Relaxed structures: GaAl3N4

One point defect at a time was put into GaAl3N4: N vacancy (site 4 of 4); Al vacancy (site 2 of 3); Ga-on-Al antisite (site 3 of 3). The perfect cell has 32 atoms. Its lattice was held, and the atoms relaxed.

GaAl3N4 (Cc), relaxed in r2SCAN:
{"group": "Cc", "cell": {"a": 10.784, "b": 6.223, "c": 5.392, "beta": 109.5}, "sites": [["Al", "4a", 0.1244, 0.1251, 0.998], ["Al", "4a", 0.126, 0.3753, 0.502], ["Al", "4a", 0.3748, 0.3762, 0.9999], ["Ga", "4a", 0.3749, 0.1266, 0.5], ["N", "4a", 0.1831, 0.1253, 0.3711], ["N", "4a", 0.1879, 0.375, 0.8761], ["N", "4a", 0.4385, 0.3812, 0.3703], ["N", "4a", 0.4405, 0.1305, 0.8826]]}

GaAl3N4 (Cc), relaxed in PBEsol:
{"group": "Cc", "cell": {"a": 10.798, "b": 6.231, "c": 5.4, "beta": 109.51}, "sites": [["Al", "4a", 0.1244, 0.1251, 0.9981], ["Al", "4a", 0.126, 0.3754, 0.502], ["Al", "4a", 0.3747, 0.3761, 0.9999], ["Ga", "4a", 0.3749, 0.1266, 0.5], ["N", "4a", 0.1833, 0.1253, 0.3712], ["N", "4a", 0.1879, 0.375, 0.8761], ["N", "4a", 0.4384, 0.3809, 0.3705], ["N", "4a", 0.4404, 0.1302, 0.8822]]}

GaAl3N4 (Cc), relaxed in r2SCAN+D4:
{"group": "Cc", "cell": {"a": 10.753, "b": 6.206, "c": 5.377, "beta": 109.5}, "sites": [["Al", "4a", 0.1244, 0.1251, 0.998], ["Al", "4a", 0.126, 0.3753, 0.502], ["Al", "4a", 0.3748, 0.3762, 0.9999], ["Ga", "4a", 0.3749, 0.1266, 0.5], ["N", "4a", 0.1831, 0.1253, 0.3711], ["N", "4a", 0.1879, 0.375, 0.8761], ["N", "4a", 0.4384, 0.3812, 0.3703], ["N", "4a", 0.4405, 0.1305, 0.8826]]}

A neutral N vacancy (site 4 of 4) in GaAl3N4 (Cc), 32-atom cell, relaxed in r2SCAN:
31
Lattice="0 -6.2235 0 -5.3918 3.1117 0.0012 -1.7949 3.1117 -10.165" pbc="T T T"
Al -3.134 -2.323 -10.148
Ga -5.744 2.325 -10.128
N -6.764 3.926 -9.566
N -4.059 -0.779 -9.534
N -6.768 0.737 -9.505
Al -4.039 -0.775 -7.639
Al -6.735 0.777 -7.632
Al -4.007 2.332 -7.643
Ga -6.737 3.896 -7.631
N -2.261 -0.811 -7.023
N -4.934 0.785 -7.013
N -2.245 2.374 -6.954
N -4.89 3.883 -6.988
Al -2.244 -3.882 -5.075
Ga -2.249 -0.788 -5.081
Al -4.947 0.78 -5.097
Al -4.936 3.886 -5.077
N -5.842 -0.778 -4.452
N -3.166 0.813 -4.485
N -3.165 -2.373 -4.42
N -5.803 2.332 -4.426
Al -0.465 -3.889 -2.542
Al -3.161 -2.337 -2.534
Al -0.453 -0.779 -2.528
Ga -3.165 0.783 -2.537
N -1.366 -2.328 -1.901
N -4.081 -0.813 -1.947
N -1.327 0.771 -1.877
N -4.073 2.372 -1.885
Al -1.349 -2.345 0
Al -4.059 2.342 -0.006

A neutral N vacancy (site 4 of 4) in GaAl3N4 (Cc), 32-atom cell, relaxed in PBEsol:
31
Lattice="0 -6.2313 0 -5.3989 3.1157 0.0018 -1.7963 3.1157 -10.1788" pbc="T T T"
Al -3.135 -2.329 -10.166
Ga -5.742 2.329 -10.132
N -6.769 3.928 -9.576
N -4.061 -0.78 -9.548
N -6.772 0.741 -9.519
Al -4.03 2.335 -7.653
Al -1.349 -2.337 -7.642
Al -4.046 -0.776 -7.649
Ga -1.352 0.786 -7.641
N -2.265 -0.81 -7.03
N -4.944 0.783 -7.02
N -2.259 2.375 -6.972
N -4.904 3.891 -6.997
Al -2.248 -3.887 -5.084
Ga -2.251 -0.789 -5.088
Al -4.955 0.779 -5.103
Al -4.944 3.892 -5.083
N -5.849 -0.779 -4.457
N -3.169 0.812 -4.489
N -3.169 -2.373 -4.427
N -5.813 2.334 -4.433
Al -0.459 -3.894 -2.544
Al -3.161 -2.341 -2.537
Al -0.451 -0.78 -2.533
Ga -3.165 0.785 -2.541
N -1.364 -2.332 -1.907
N -4.076 -0.811 -1.935
N -1.327 0.773 -1.883
N -4.075 2.373 -1.889
Al -1.349 -2.347 -0.006
Al -4.062 2.345 -0.006

A neutral N vacancy (site 4 of 4) in GaAl3N4 (Cc), 32-atom cell, relaxed in r2SCAN+D4:
31
Lattice="0 -6.2058 0 -5.3765 3.1029 0.0013 -1.7897 3.1029 -10.1362" pbc="T T T"
Al -3.127 -2.319 -10.118
Al -3.137 0.768 -10.133
Ga -5.725 2.32 -10.101
N -4.048 -0.776 -9.507
N -6.748 0.736 -9.479
N -6.745 3.914 -9.539
Al -4.027 -0.773 -7.617
Al -6.715 0.775 -7.61
Al -3.994 2.324 -7.625
Ga -6.717 3.885 -7.609
N -2.254 -0.809 -7.003
N -4.919 0.783 -6.993
N -4.875 3.871 -6.969
N -2.238 2.367 -6.935
Al -2.238 -3.871 -5.061
Ga -2.242 -0.786 -5.067
Al -4.933 0.777 -5.083
Al -4.922 3.874 -5.063
N -3.157 0.811 -4.472
N -3.156 -2.366 -4.407
N -5.825 -0.776 -4.439
N -5.787 2.325 -4.414
Al -0.465 -3.878 -2.533
Al -3.152 -2.33 -2.526
Al -0.453 -0.777 -2.521
Ga -3.157 0.781 -2.53
N -1.364 -2.32 -1.894
N -4.07 -0.81 -1.941
N -1.324 0.768 -1.871
N -4.062 2.365 -1.88
Al -4.047 2.336 -0.006

A neutral Al vacancy (site 2 of 3) in GaAl3N4 (Cc), 32-atom cell, spin-polarized, relaxed in r2SCAN:
31
Lattice="0 -6.2235 0 -5.3918 3.1117 0.0012 -1.7949 3.1117 -10.165" pbc="T T T"
N -4.149 -0.958 -9.463
N -6.756 0.742 -9.511
N -6.569 3.925 -9.5
N -4.101 2.508 -9.439
Al -1.347 -2.345 -7.628
Al -4.06 -0.791 -7.612
Ga -1.348 0.783 -7.602
Al -4.049 2.339 -7.579
N -2.269 -0.818 -7.022
N -4.949 0.773 -6.986
N -2.266 2.37 -6.959
N -4.911 3.886 -6.909
Al -2.242 -3.884 -5.081
Al -4.94 -2.335 -5.058
Ga -2.246 -0.787 -5.085
Al -4.948 0.774 -5.091
N -5.841 -0.781 -4.453
N -3.163 0.812 -4.479
N -3.162 -2.372 -4.424
N -5.801 2.331 -4.427
Al -5.82 -0.808 -2.562
Al -3.172 -2.337 -2.55
Ga -3.139 0.791 -2.537
Al -5.813 2.369 -2.539
N -1.339 -2.332 -2.182
N -4.056 -0.81 -1.946
N -1.299 0.783 -1.893
N -4.057 2.379 -1.888
Al -1.319 -5.433 -0.008
Al -4.044 -3.85 -0.017
Ga -4.05 -0.812 -0.012

A neutral Al vacancy (site 2 of 3) in GaAl3N4 (Cc), 32-atom cell, spin-polarized, relaxed in r2SCAN+D4:
31
Lattice="0 -6.2058 0 -5.3765 3.1029 0.0013 -1.7897 3.1029 -10.1362" pbc="T T T"
N -6.737 0.739 -9.484
N -6.555 3.913 -9.476
N -4.133 -0.948 -9.44
N -4.089 2.497 -9.415
Al -1.343 -2.338 -7.606
Al -4.048 -0.787 -7.591
Ga -1.346 0.781 -7.581
Al -4.038 2.331 -7.558
N -2.262 -0.816 -7.002
N -4.935 0.771 -6.966
N -2.26 2.363 -6.939
N -4.897 3.876 -6.891
Al -2.236 -3.873 -5.066
Ga -2.239 -0.785 -5.07
Al -4.934 0.772 -5.076
Al -4.926 -2.329 -5.043
N -3.154 0.81 -4.466
N -3.153 -2.365 -4.411
N -5.824 -0.778 -4.44
N -5.785 2.324 -4.413
Al -5.804 -0.805 -2.553
Al -3.162 -2.331 -2.541
Ga -3.13 0.789 -2.53
Al -5.797 2.362 -2.53
N -1.336 -2.325 -2.167
N -4.045 -0.808 -1.942
N -1.296 0.781 -1.888
N -4.046 2.371 -1.883
Al -1.315 -5.417 -0.008
Al -4.032 -3.839 -0.017
Ga -4.04 -0.811 -0.014

A neutral Ga-on-Al antisite (site 3 of 3) in GaAl3N4 (Cc), 32-atom cell, relaxed in r2SCAN:
32
Lattice="0 -6.2235 0 -5.3918 3.1117 0.0012 -1.7949 3.1117 -10.165" pbc="T T T"
Ga -3.139 -2.334 -10.155
N -6.756 3.924 -9.568
N -4.063 -0.743 -9.517
N -6.715 0.74 -9.487
N -4.021 2.297 -9.491
Al -4.051 -0.772 -7.624
Al -6.732 0.771 -7.612
Al -4.041 2.331 -7.603
Ga -6.737 3.9 -7.623
N -2.264 -0.812 -7.026
N -4.943 0.778 -6.983
N -2.264 2.373 -6.964
N -4.901 3.892 -6.967
Al -2.243 -3.882 -5.082
Al -4.938 -2.333 -5.072
Ga -2.245 -0.788 -5.082
Al -4.948 0.776 -5.092
N -5.842 -0.776 -4.456
N -3.165 0.812 -4.49
N -3.163 -2.372 -4.421
N -5.799 2.33 -4.431
Al -0.453 -3.883 -2.56
Al -3.143 -2.342 -2.539
Ga -3.15 0.787 -2.549
Al -5.835 2.328 -2.539
N -1.349 -2.334 -1.911
N -4.063 -0.812 -1.943
N -1.309 0.779 -1.938
N -4.063 2.371 -1.881
Al -4.041 -3.884 0
Al -1.352 -2.337 -0.011
Ga -4.043 -0.787 0.001

A neutral Ga-on-Al antisite (site 3 of 3) in GaAl3N4 (Cc), 32-atom cell, relaxed in PBEsol:
32
Lattice="0 -6.2313 0 -5.3989 3.1157 0.0018 -1.7963 3.1157 -10.1788" pbc="T T T"
Ga -3.142 -2.337 -10.169
N -6.763 3.927 -9.579
N -4.066 -0.746 -9.53
N -6.724 0.742 -9.501
N -4.026 2.302 -9.505
Al -4.055 -0.773 -7.634
Al -6.74 0.773 -7.622
Al -4.046 2.334 -7.614
Ga -6.745 3.905 -7.633
N -2.265 -0.81 -7.034
N -4.949 0.779 -6.993
N -2.265 2.374 -6.974
N -4.909 3.897 -6.977
Al -2.245 -3.887 -5.089
Al -4.945 -2.336 -5.078
Ga -2.247 -0.789 -5.089
Al -4.954 0.777 -5.098
N -5.849 -0.777 -4.461
N -3.167 0.811 -4.494
N -3.166 -2.374 -4.429
N -5.808 2.333 -4.437
Al -0.453 -3.888 -2.562
Ga -3.154 0.788 -2.553
Al -3.146 -2.344 -2.542
Al -5.843 2.331 -2.541
N -1.351 -2.337 -1.914
N -4.068 -0.811 -1.943
N -1.312 0.78 -1.938
N -4.068 2.372 -1.885
Al -4.046 -3.89 0
Al -1.354 -2.34 -0.011
Ga -4.048 -0.788 0.001

A neutral Ga-on-Al antisite (site 3 of 3) in GaAl3N4 (Cc), 32-atom cell, relaxed in r2SCAN+D4:
32
Lattice="0 -6.2058 0 -5.3765 3.1029 0.0013 -1.7897 3.1029 -10.1362" pbc="T T T"
Ga -3.129 -2.327 -10.126
N -4.052 -0.741 -9.49
N -6.696 0.738 -9.46
N -4.009 2.291 -9.464
N -6.737 3.912 -9.541
Al -4.039 -0.769 -7.603
Al -6.712 0.769 -7.59
Al -4.03 2.324 -7.581
Ga -6.718 3.89 -7.602
N -2.258 -0.809 -7.007
N -4.929 0.776 -6.963
N -2.257 2.366 -6.944
N -4.887 3.881 -6.947
Al -2.236 -3.871 -5.068
Al -4.924 -2.327 -5.057
Ga -2.238 -0.786 -5.068
Al -4.934 0.774 -5.078
N -3.156 0.81 -4.478
N -3.154 -2.365 -4.409
N -5.825 -0.774 -4.443
N -5.783 2.324 -4.418
Al -0.452 -3.872 -2.553
Al -3.134 -2.335 -2.532
Ga -3.141 0.785 -2.542
Al -5.818 2.321 -2.531
N -1.345 -2.328 -1.906
N -4.052 -0.81 -1.938
N -1.305 0.777 -1.932
N -4.052 2.364 -1.876
Al -4.03 -3.873 0
Al -1.349 -2.33 -0.011
Ga -4.031 -0.785 0
